Computed properties of LaY3AgAu (I4/mmm)

This crystal was derived from LaY3Ag2 (P4/mmm) by replacing 50% of the Ag by Au in an ordered pattern.

How was it computed?
The geometry is from PBEsol (420 eV cutoff) under symmetry constraints. Values from the hybrid HSE06, the machine-learned potential MACE-MPA-0 and r2SCAN follow a separate relaxation.

Computing times, on virtual CPUs of a shared AMD EPYC server
Method | k-points | One run
PBEsol | 7×7×7 | 77 s on 1 CPU
r2SCAN | 7×7×7 | 1.8 min on 1 CPU
HSE06 | 7×7×7 | 42 s on 16 CPUs
MACE-MPA-0 | n/a | under 1 s on 1 CPU
One run is the wall time to compute the 12-atom cell from scratch, at fixed geometry with those k-points, plus any analysis of its bands, orbitals and charges, which differs between methods.

HSE06 tends to make a metal's bands too wide and its moments too large, so a GGA is often nearer to measurement. The density of states is a broadened average over interpolated bands, and can be 20% or more from the value at the Fermi level itself.

What does the calculation predict?
Property | PBEsol | HSE06 | MACE-MPA-0 | r2SCAN
Formation energy (eV/atom) | −0.394 | −0.405 | −0.389 | −0.415
Volume per atom (Å³) | 26.03 | 27.91 | 27.52 | 27.57
Bulk modulus (GPa) | 53 | n/a | 48 | 51
Density of states within 0.4 eV of E_F (states/eV per atom) | 1.06 | 0.84 | n/a | 0.99
Shear modulus (GPa) | 27 | n/a | 25 | 25
Debye temperature from elasticity (K) | 213 | n/a | 205 | 207

It has no band gap in PBEsol. It has none in HSE06 either.

What is known of its stability?
At 0 K, MACE-MPA-0 finds it unstable, with imaginary vibration at the zone centre (down to 41i cm⁻¹).

Where are the atoms?
{"space_group": "I4/mmm (No. 139)", "abc_angstrom": [5.044, 5.044, 24.551], "angles": [90, 90, 90], "sites": [["Y", "4d", 0, 0.5, 0.25], ["Y", "8g", 0, 0.5, 0.106], ["Ag", "4e", 0, 0, 0.1764], ["Au", "4e", 0, 0, 0.3231], ["La", "2a", 0, 0, 0], ["La", "2b", 0, 0, 0.5]]}